Relaxed structures: Ag2HgSnSTe3

Biaxial strain was applied to Ag2HgSnSTe3 in the (010) plane. Positive strain is tensile. Indices refer to the conventional cell of the ordered crystal (Cm). The atoms and the rest of the lattice relaxed, so that the only stress is the imposed one.

Ag2HgSnSTe3 (Cm), relaxed in PBEsol (VASP):
{"group": "Cm", "cell": {"a": 8.753, "b": 8.934, "c": 7.559, "beta": 124.78}, "sites": [["Ag", "4b", 0.0062, 0.223, 0.9986], ["Hg", "2a", 0.0064, 0.5, 0.5301], ["S", "2a", 0.379, 0.5, 0.7649], ["Sn", "2a", 0.4942, 0.5, 0.5339], ["Te", "2a", 0.3849, 0, 0.8057], ["Te", "4b", 0.3833, 0.2537, 0.2612]]}

Ag2HgSnSTe3 (Cm), relaxed in OFR2 (VASP):
{"group": "Cm", "cell": {"a": 8.745, "b": 8.938, "c": 7.586, "beta": 124.76}, "sites": [["Ag", "4b", 0.011, 0.222, 0.9984], ["Hg", "2a", 0.4953, 0, 0.5269], ["S", "2a", 0.3748, 0.5, 0.76], ["Sn", "2a", 0.4925, 0.5, 0.5346], ["Te", "2a", 0.3816, 0, 0.8071], ["Te", "4b", 0.3886, 0.2553, 0.2643]]}

Ag2HgSnSTe3 (Cm), -1.6% biaxial strain in the (010) plane, relaxed in r2SCAN (VASP):
{"group": "Cm", "cell": {"a": 8.68, "b": 9.135, "c": 7.554, "beta": 124.63}, "sites": [["Ag", "4b", 0.009, 0.2219, 0.9926], ["Hg", "2a", 0.4913, 0, 0.5229], ["S", "2a", 0.3753, 0.5, 0.7613], ["Sn", "2a", 0.4923, 0.5, 0.5347], ["Te", "2a", 0.3832, 0, 0.8111], ["Te", "4b", 0.3917, 0.2564, 0.2696]]}

Ag2HgSnSTe3 (Cm), -1.6% biaxial strain in the (010) plane, relaxed in PBEsol (VASP):
{"group": "Cm", "cell": {"a": 8.614, "b": 9.065, "c": 7.438, "beta": 124.79}, "sites": [["Ag", "4b", 0.0068, 0.2231, 0.992], ["Hg", "2a", 0.4998, 0, 0.5278], ["S", "2a", 0.3766, 0.5, 0.7677], ["Sn", "2a", 0.4913, 0.5, 0.5323], ["Te", "2a", 0.386, 0, 0.8138], ["Te", "4b", 0.388, 0.2536, 0.2643]]}

Ag2HgSnSTe3 (Cm), -1.6% biaxial strain in the (010) plane, relaxed in OFR2 (VASP):
{"group": "Cm", "cell": {"a": 8.602, "b": 9.072, "c": 7.464, "beta": 124.74}, "sites": [["Ag", "4b", 0.0115, 0.2224, 0.9915], ["Hg", "2a", 0.4881, 0, 0.523], ["S", "2a", 0.3722, 0.5, 0.7635], ["Sn", "2a", 0.49, 0.5, 0.534], ["Te", "2a", 0.3833, 0, 0.8152], ["Te", "4b", 0.3934, 0.2555, 0.2678]]}

Ag2HgSnSTe3 (Cm), -0.8% biaxial strain in the (010) plane, relaxed in r2SCAN (VASP):
{"group": "Cm", "cell": {"a": 8.75, "b": 9.068, "c": 7.616, "beta": 124.63}, "sites": [["Ag", "4b", 0.0093, 0.2215, 0.9959], ["Hg", "2a", 0.4931, 0, 0.5239], ["S", "2a", 0.3761, 0.5, 0.7595], ["Sn", "2a", 0.4934, 0.5, 0.5353], ["Te", "2a", 0.3822, 0, 0.8076], ["Te", "4b", 0.3899, 0.2564, 0.2681]]}

Ag2HgSnSTe3 (Cm), -0.8% biaxial strain in the (010) plane, relaxed in PBEsol (VASP):
{"group": "Cm", "cell": {"a": 8.684, "b": 8.999, "c": 7.498, "beta": 124.79}, "sites": [["Ag", "4b", 0.0065, 0.223, 0.9954], ["Hg", "2a", 0.0031, 0.5, 0.529], ["S", "2a", 0.3778, 0.5, 0.7662], ["Sn", "2a", 0.4929, 0.5, 0.5332], ["Te", "2a", 0.3855, 0, 0.8097], ["Te", "4b", 0.3856, 0.2536, 0.2627]]}

Ag2HgSnSTe3 (Cm), -0.8% biaxial strain in the (010) plane, relaxed in OFR2 (VASP):
{"group": "Cm", "cell": {"a": 8.672, "b": 9.006, "c": 7.525, "beta": 124.74}, "sites": [["Ag", "4b", 0.0107, 0.2223, 0.995], ["Hg", "2a", 0.4926, 0, 0.5254], ["S", "2a", 0.3739, 0.5, 0.7618], ["Sn", "2a", 0.4915, 0.5, 0.5342], ["Te", "2a", 0.3826, 0, 0.8109], ["Te", "4b", 0.3906, 0.2554, 0.266]]}

Ag2HgSnSTe3 (Cm), +0.8% biaxial strain in the (010) plane, relaxed in r2SCAN (VASP):
{"group": "Cm", "cell": {"a": 8.891, "b": 8.937, "c": 7.739, "beta": 124.63}, "sites": [["Ag", "4b", 0.0116, 0.2204, 0.0019], ["Hg", "2a", 0.4925, 0, 0.5242], ["S", "2a", 0.3766, 0.5, 0.7556], ["Sn", "2a", 0.4949, 0.5, 0.5372], ["Te", "2a", 0.38, 0, 0.8021], ["Te", "4b", 0.3881, 0.2567, 0.2657]]}

Ag2HgSnSTe3 (Cm), +0.8% biaxial strain in the (010) plane, relaxed in PBEsol (VASP):
{"group": "Cm", "cell": {"a": 8.824, "b": 8.866, "c": 7.619, "beta": 124.79}, "sites": [["Ag", "4b", 0.0067, 0.2229, 0.0017], ["Hg", "2a", 0.0081, 0.5, 0.531], ["S", "2a", 0.3794, 0.5, 0.7633], ["Sn", "2a", 0.4951, 0.5, 0.5348], ["Te", "2a", 0.3839, 0, 0.8023], ["Te", "4b", 0.3818, 0.2537, 0.2598]]}

Ag2HgSnSTe3 (Cm), +0.8% biaxial strain in the (010) plane, relaxed in OFR2 (VASP):
{"group": "Cm", "cell": {"a": 8.812, "b": 8.87, "c": 7.646, "beta": 124.74}, "sites": [["Ag", "4b", 0.0113, 0.2217, 0.0015], ["Hg", "2a", 0.4974, 0, 0.528], ["S", "2a", 0.3756, 0.5, 0.7585], ["Sn", "2a", 0.4934, 0.5, 0.5352], ["Te", "2a", 0.3807, 0, 0.8037], ["Te", "4b", 0.3869, 0.2553, 0.2629]]}

Ag2HgSnSTe3 (Cm), +1.6% biaxial strain in the (010) plane, relaxed in r2SCAN (VASP) (doubtful):
{"group": "Cm", "cell": {"a": 8.962, "b": 8.874, "c": 7.8, "beta": 124.63}, "sites": [["Ag", "4b", 0.0143, 0.2195, 0.0045], ["Hg", "2a", 0.4863, 0, 0.5213], ["S", "2a", 0.3767, 0.5, 0.7539], ["Sn", "2a", 0.4956, 0.5, 0.5393], ["Te", "2a", 0.3789, 0, 0.8008], ["Te", "4b", 0.3886, 0.2573, 0.265]]}

Ag2HgSnSTe3 (Cm), +1.6% biaxial strain in the (010) plane, relaxed in PBEsol (VASP):
{"group": "Cm", "cell": {"a": 8.894, "b": 8.8, "c": 7.68, "beta": 124.79}, "sites": [["Ag", "4b", 0.0074, 0.2227, 0.0045], ["Hg", "2a", 0.0093, 0.5, 0.5317], ["S", "2a", 0.3797, 0.5, 0.7618], ["Sn", "2a", 0.4957, 0.5, 0.5355], ["Te", "2a", 0.3828, 0, 0.7993], ["Te", "4b", 0.3805, 0.2538, 0.2585]]}

Ag2HgSnSTe3 (Cm), +1.6% biaxial strain in the (010) plane, relaxed in OFR2 (VASP):
{"group": "Cm", "cell": {"a": 8.882, "b": 8.803, "c": 7.707, "beta": 124.74}, "sites": [["Ag", "4b", 0.0116, 0.2214, 0.0046], ["Hg", "2a", 0.499, 0, 0.529], ["S", "2a", 0.3763, 0.5, 0.7568], ["Sn", "2a", 0.4944, 0.5, 0.5359], ["Te", "2a", 0.3798, 0, 0.8005], ["Te", "4b", 0.3853, 0.2553, 0.2615]]}

Ag2HgSnSTe3 (Cm), +1.6% biaxial strain in the (010) plane, other dimensions held, relaxed in r2SCAN (VASP):
{"group": "Cm", "cell": {"a": 8.962, "b": 9.003, "c": 7.8, "beta": 124.63}, "sites": [["Ag", "4b", 0.0105, 0.2214, 0.0023], ["Hg", "2a", 0.4907, 0, 0.5205], ["S", "2a", 0.38, 0.5, 0.757], ["Sn", "2a", 0.4966, 0.5, 0.539], ["Te", "2a", 0.3804, 0, 0.8001], ["Te", "4b", 0.3874, 0.2577, 0.2665]]}

Ag2HgSnSTe3 (Cm), +1.6% biaxial strain in the (010) plane, other dimensions held, relaxed in PBEsol (VASP):
{"group": "Cm", "cell": {"a": 8.894, "b": 8.933, "c": 7.68, "beta": 124.79}, "sites": [["Ag", "4b", 0.0051, 0.2241, 0.0021], ["Hg", "2a", 0.0096, 0.5, 0.5293], ["S", "2a", 0.3823, 0.5, 0.7647], ["Sn", "2a", 0.4962, 0.5, 0.5355], ["Te", "2a", 0.384, 0, 0.7999], ["Te", "4b", 0.3806, 0.2544, 0.2603]]}

Ag2HgSnSTe3 (Cm), +1.6% biaxial strain in the (010) plane, other dimensions held, relaxed in OFR2 (VASP):
{"group": "Cm", "cell": {"a": 8.882, "b": 8.937, "c": 7.707, "beta": 124.74}, "sites": [["Ag", "4b", 0.0083, 0.2233, 0.0022], ["Hg", "2a", 0.0013, 0.5, 0.5268], ["S", "2a", 0.3797, 0.5, 0.7603], ["Sn", "2a", 0.4954, 0.5, 0.536], ["Te", "2a", 0.3814, 0, 0.8003], ["Te", "4b", 0.3845, 0.2559, 0.2633]]}
